Cubic KLaTiBiO6 from first principles

This crystal was modelled from KLaHfFeO6 (F-43m) by replacing Fe by Bi, then replacing Hf by Ti.

How was it computed?
PBEsol: plane-wave DFT (VASP), gave the structure
MACE-MPA-0: machine-learned potential, relaxed for itself

Computing times, on virtual CPUs of a shared server
Method | k-points | One run
PBEsol (VASP) | 7×7×7 | 2.1 min on 1 CPU
MACE-MPA-0 | n/a | under 1 s on 1 CPU
One run is the wall time to compute the 10-atom cell from scratch, at fixed geometry with those k-points, plus any analysis of its bands, orbitals and charges, which differs between methods.

A machine-learned potential finds that this structure, once disturbed, distorts and gains at least 135 meV per atom. The density of states is a broadened average over interpolated bands, and can be 20% or more from the value at the Fermi level itself.

Where are the atoms?
The crystal is cubic (F-43m). Its primitive cell in POSCAR format:
KLaTiBiO6
1.0
0 4.0931 4.0931
4.0931 0 4.0931
4.0931 4.0931 0
O K Bi La Ti
6 1 1 1 1
Direct
0.736 0.264 0.264
0.264 0.736 0.736
0.264 0.736 0.264
0.736 0.264 0.736
0.264 0.264 0.736
0.736 0.736 0.264
0.25 0.25 0.25
0 0 0
0.75 0.75 0.75
0.5 0.5 0.5

What does the calculation predict?
Formation energy (eV/atom): PBEsol gives −2.308, MACE-MPA-0 gives −2.363
Volume per atom (Å³): PBEsol gives 13.72, MACE-MPA-0 gives 14.12
Density of states at E_F (states/eV per atom): PBEsol gives 0.20

It has no band gap in PBEsol, and the states at the Fermi level are mainly O p and Bi s.

What is known of its stability?
At 0 K, MACE-MPA-0 finds it unstable, with imaginary vibration at the zone centre (down to 246i cm⁻¹).